Relaxed structures: CrPt4

One point defect at a time was put into CrPt4: Cr vacancy; Pt vacancy (site 2 of 2). The perfect cell has 30 atoms. Its lattice was held, and the atoms relaxed.

A neutral Cr vacancy in CrPt4 (C2/m), 30-atom cell, spin-polarized, relaxed in PBEsol:
{"group": "C2/m", "cell": {"a": 8.658, "b": 11.59, "c": 8.658, "beta": 90.06}, "sites": [["Cr", "2d", 0, 0.5, 0.5], ["Cr", "4g", 0, 0.3317, 0], ["Cr", "4h", 0, 0.1667, 0.5], ["Pt", "4i", 0.0963, 0, 0.2972], ["Pt", "4i", 0.0991, 0.5, 0.8024], ["Pt", "4i", 0.1987, 0, 0.5977], ["Pt", "4i", 0.2004, 0.5, 0.0988], ["Pt", "8j", 0.0964, 0.3333, 0.2994], ["Pt", "8j", 0.0969, 0.1666, 0.8009], ["Pt", "8j", 0.1986, 0.1663, 0.0958], ["Pt", "8j", 0.2009, 0.3339, 0.5978]]}

A neutral Cr vacancy in CrPt4 (C2/m), 30-atom cell, spin-polarized, relaxed in r2SCAN (doubtful):
{"group": "C2/m", "cell": {"a": 8.734, "b": 11.759, "c": 8.738, "beta": 90.21}, "sites": [["Cr", "2d", 0, 0.5, 0.5], ["Cr", "4g", 0, 0.333, 0], ["Cr", "4h", 0, 0.1667, 0.5], ["Pt", "4i", 0.0966, 0, 0.2931], ["Pt", "4i", 0.0984, 0.5, 0.8003], ["Pt", "4i", 0.2, 0, 0.5975], ["Pt", "4i", 0.2045, 0.5, 0.0984], ["Pt", "8j", 0.0968, 0.1656, 0.7997], ["Pt", "8j", 0.0974, 0.3331, 0.297], ["Pt", "8j", 0.2001, 0.1657, 0.0958], ["Pt", "8j", 0.2022, 0.3339, 0.5987]]}

A neutral Pt vacancy (site 2 of 2) in CrPt4 (C2/m), 30-atom cell, spin-polarized, relaxed in PBEsol:
29
Lattice="3.0594 -3.0624 5.7948 -3.0594 3.0624 5.7948 -6.1191 -6.1252 0" pbc="T T T"
Pt -5.475 -4.257 1.886
Cr -3.073 -3.068 1.926
Pt -0.628 -1.801 1.912
Pt -3.663 -4.888 3.893
Pt -7.352 -3.669 3.864
Pt -1.244 -3.744 3.909
Pt -4.882 -2.44 3.852
Pt 1.231 -2.426 3.868
Pt -2.433 -1.257 3.851
Cr 0.001 -0.001 3.856
Cr -3.049 -9.155 5.795
Pt -4.266 -6.749 5.795
Pt 0.548 -4.362 5.795
Pt -5.464 -4.316 5.795
Cr -3.044 -3.098 5.795
Pt -0.653 -1.852 5.795
Pt -6.768 -1.745 5.795
Pt -4.311 -0.628 5.795
Pt -1.808 0.624 5.795
Pt -3.663 -4.888 7.697
Pt -7.352 -3.669 7.726
Pt -1.244 -3.744 7.681
Pt -4.882 -2.44 7.737
Pt 1.231 -2.426 7.721
Pt -2.433 -1.257 7.739
Cr 0.001 -0.001 7.733
Pt -5.475 -4.257 9.704
Cr -3.073 -3.068 9.664
Pt -0.628 -1.801 9.678

A neutral Pt vacancy (site 2 of 2) in CrPt4 (C2/m), 30-atom cell, spin-polarized, relaxed in r2SCAN:
29
Lattice="3.0823 -3.0935 5.8796 -3.0823 3.0935 5.8796 -6.1674 -6.1898 0" pbc="T T T"
Pt -5.519 -4.293 1.911
Cr -3.113 -3.095 1.932
Pt -0.641 -1.826 1.931
Cr -6.163 -6.186 3.911
Pt -3.687 -4.951 3.94
Pt -1.235 -3.775 3.95
Pt -7.393 -3.716 3.921
Pt -4.933 -2.462 3.912
Pt 1.217 -2.441 3.917
Pt -2.452 -1.261 3.911
Cr -3.088 -9.264 5.88
Pt -4.283 -6.817 5.88
Pt -5.487 -4.352 5.88
Pt 0.569 -4.367 5.88
Cr -3.053 -3.16 5.88
Pt -0.67 -1.892 5.88
Pt -6.83 -1.804 5.88
Pt -4.34 -0.632 5.88
Pt -1.83 0.629 5.88
Cr -6.163 -6.186 7.848
Pt -3.687 -4.951 7.819
Pt -1.235 -3.775 7.81
Pt -7.393 -3.716 7.839
Pt -4.933 -2.462 7.847
Pt 1.217 -2.441 7.842
Pt -2.452 -1.261 7.849
Pt -5.519 -4.293 9.848
Cr -3.113 -3.095 9.827
Pt -0.641 -1.826 9.828
